Relaxed structures: Li2BiSbS4

Hydrostatic pressure was applied to Li2BiSbS4. The atoms and the lattice relaxed at each pressure.

Li2BiSbS4 (Pmma), unstable to distortion according to a learned potential, relaxed in PBE (GPAW):
{"group": "Pmma", "cell": {"a": 5.588, "b": 5.375, "c": 11.218}, "sites": [["Bi", "2f", 0.25, 0.5, 0.1243], ["Li", "2e", 0.25, 0, 0.3768], ["Li", "2e", 0.25, 0, 0.8645], ["S", "2e", 0.25, 0, 0.1278], ["S", "2e", 0.25, 0, 0.6242], ["S", "2f", 0.25, 0.5, 0.3808], ["S", "2f", 0.25, 0.5, 0.8707], ["Sb", "2f", 0.25, 0.5, 0.6218]]}

Li2BiSbS4 (Pmma), unstable to distortion according to a learned potential, relaxed in r2SCAN+rVV10 (VASP):
{"group": "Pmma", "cell": {"a": 5.538, "b": 5.347, "c": 11.098}, "sites": [["Bi", "2f", 0.25, 0.5, 0.1253], ["Li", "2e", 0.25, 0, 0.378], ["Li", "2e", 0.25, 0, 0.8706], ["S", "2e", 0.25, 0, 0.1256], ["S", "2e", 0.25, 0, 0.6244], ["S", "2f", 0.25, 0.5, 0.3798], ["S", "2f", 0.25, 0.5, 0.8702], ["Sb", "2f", 0.25, 0.5, 0.6232]]}

Li2BiSbS4 (Pmma), unstable to distortion according to a learned potential, relaxed in PBEsol (SIESTA):
{"group": "Pmma", "cell": {"a": 5.559, "b": 5.358, "c": 11.149}, "sites": [["Bi", "2f", 0.25, 0.5, 0.1254], ["Li", "2e", 0.25, 0, 0.3779], ["Li", "2e", 0.25, 0, 0.8716], ["S", "2e", 0.25, 0, 0.1251], ["S", "2e", 0.25, 0, 0.6246], ["S", "2f", 0.25, 0.5, 0.3794], ["S", "2f", 0.25, 0.5, 0.8701], ["Sb", "2f", 0.25, 0.5, 0.6236]]}

Li2BiSbS4 (Pmma), at 0.5 GPa, relaxed in PBE (GPAW):
{"group": "Pmma", "cell": {"a": 5.572, "b": 5.364, "c": 11.178}, "sites": [["Bi", "2f", 0.25, 0.5, 0.1249], ["Li", "2e", 0.25, 0, 0.3775], ["Li", "2e", 0.25, 0, 0.8665], ["S", "2e", 0.25, 0, 0.1268], ["S", "2e", 0.25, 0, 0.6243], ["S", "2f", 0.25, 0.5, 0.3802], ["S", "2f", 0.25, 0.5, 0.8702], ["Sb", "2f", 0.25, 0.5, 0.6226]]}

Li2BiSbS4 (Pmma), at 0.5 GPa, relaxed in r2SCAN+rVV10 (VASP):
{"group": "Pmma", "cell": {"a": 5.523, "b": 5.337, "c": 11.068}, "sites": [["Bi", "2f", 0.25, 0.5, 0.1253], ["Li", "2e", 0.25, 0, 0.3779], ["Li", "2e", 0.25, 0, 0.871], ["S", "2e", 0.25, 0, 0.1255], ["S", "2e", 0.25, 0, 0.6244], ["S", "2f", 0.25, 0.5, 0.3797], ["S", "2f", 0.25, 0.5, 0.87], ["Sb", "2f", 0.25, 0.5, 0.6234]]}

Li2BiSbS4 (Pmma), at 0.5 GPa, relaxed in PBEsol (SIESTA):
{"group": "Pmma", "cell": {"a": 5.544, "b": 5.346, "c": 11.118}, "sites": [["Bi", "2f", 0.25, 0.5, 0.1254], ["Li", "2e", 0.25, 0, 0.3778], ["Li", "2e", 0.25, 0, 0.8715], ["S", "2e", 0.25, 0, 0.1251], ["S", "2e", 0.25, 0, 0.6246], ["S", "2f", 0.25, 0.5, 0.3793], ["S", "2f", 0.25, 0.5, 0.87], ["Sb", "2f", 0.25, 0.5, 0.6236]]}

Li2BiSbS4 (Pmma), at 1 GPa, relaxed in PBE (GPAW):
{"group": "Pmma", "cell": {"a": 5.556, "b": 5.354, "c": 11.143}, "sites": [["Bi", "2f", 0.25, 0.5, 0.1252], ["Li", "2e", 0.25, 0, 0.3781], ["Li", "2e", 0.25, 0, 0.868], ["S", "2e", 0.25, 0, 0.1262], ["S", "2e", 0.25, 0, 0.6243], ["S", "2f", 0.25, 0.5, 0.3799], ["S", "2f", 0.25, 0.5, 0.8699], ["Sb", "2f", 0.25, 0.5, 0.623]]}

Li2BiSbS4 (Pmma), at 1 GPa, relaxed in r2SCAN+rVV10 (VASP):
{"group": "Pmma", "cell": {"a": 5.51, "b": 5.328, "c": 11.04}, "sites": [["Bi", "2f", 0.25, 0.5, 0.1253], ["Li", "2e", 0.25, 0, 0.3779], ["Li", "2e", 0.25, 0, 0.871], ["S", "2e", 0.25, 0, 0.1254], ["S", "2e", 0.25, 0, 0.6244], ["S", "2f", 0.25, 0.5, 0.3796], ["S", "2f", 0.25, 0.5, 0.8699], ["Sb", "2f", 0.25, 0.5, 0.6234]]}

Li2BiSbS4 (Pmma), at 1 GPa, relaxed in PBEsol (SIESTA):
{"group": "Pmma", "cell": {"a": 5.53, "b": 5.336, "c": 11.087}, "sites": [["Bi", "2f", 0.25, 0.5, 0.1254], ["Li", "2e", 0.25, 0, 0.3775], ["Li", "2e", 0.25, 0, 0.8717], ["S", "2e", 0.25, 0, 0.125], ["S", "2e", 0.25, 0, 0.6247], ["S", "2f", 0.25, 0.5, 0.3792], ["S", "2f", 0.25, 0.5, 0.87], ["Sb", "2f", 0.25, 0.5, 0.6237]]}

Li2BiSbS4 (Pmma), at 1.5 GPa, relaxed in PBE (GPAW):
{"group": "Pmma", "cell": {"a": 5.54, "b": 5.344, "c": 11.11}, "sites": [["Bi", "2f", 0.25, 0.5, 0.1253], ["Li", "2e", 0.25, 0, 0.3783], ["Li", "2e", 0.25, 0, 0.8689], ["S", "2e", 0.25, 0, 0.1258], ["S", "2e", 0.25, 0, 0.6244], ["S", "2f", 0.25, 0.5, 0.3798], ["S", "2f", 0.25, 0.5, 0.8698], ["Sb", "2f", 0.25, 0.5, 0.6232]]}

Li2BiSbS4 (Pmma), at 1.5 GPa, relaxed in r2SCAN+rVV10 (VASP):
{"group": "Pmma", "cell": {"a": 5.496, "b": 5.318, "c": 11.012}, "sites": [["Bi", "2f", 0.25, 0.5, 0.1253], ["Li", "2e", 0.25, 0, 0.3779], ["Li", "2e", 0.25, 0, 0.8713], ["S", "2e", 0.25, 0, 0.1253], ["S", "2e", 0.25, 0, 0.6245], ["S", "2f", 0.25, 0.5, 0.3795], ["S", "2f", 0.25, 0.5, 0.8699], ["Sb", "2f", 0.25, 0.5, 0.6235]]}

Li2BiSbS4 (Pmma), at 1.5 GPa, relaxed in PBEsol (SIESTA):
{"group": "Pmma", "cell": {"a": 5.517, "b": 5.325, "c": 11.057}, "sites": [["Bi", "2f", 0.25, 0.5, 0.1253], ["Li", "2e", 0.25, 0, 0.3774], ["Li", "2e", 0.25, 0, 0.8718], ["S", "2e", 0.25, 0, 0.125], ["S", "2e", 0.25, 0, 0.6247], ["S", "2f", 0.25, 0.5, 0.3792], ["S", "2f", 0.25, 0.5, 0.87], ["Sb", "2f", 0.25, 0.5, 0.6237]]}
